Relaxed structures: Ba3SrNb2O9

In Ba3SrNb2O9, every Ba atom was replaced by Ca, Sn or Pb. Each began in the structure of Ba3SrNb2O9, and the atoms and the lattice relaxed within its symmetry.

Pb3SrNb2O9 (P-3m1), held on the lattice of Ba3SrNb2O9, relaxed in PBEsol (VASP):
{"group": "P-3m1", "cell": {"a": 5.928, "c": 7.647}, "sites": [["Nb", "2d", "1/3", "2/3", 0.1844], ["O", "3e", 0, 0.5, 0], ["O", "6i", 0.1704, 0.3407, 0.2868], ["Pb", "1a", 0, 0, 0], ["Pb", "2d", "1/3", "2/3", 0.7659], ["Sr", "1b", 0, 0, 0.5]]}
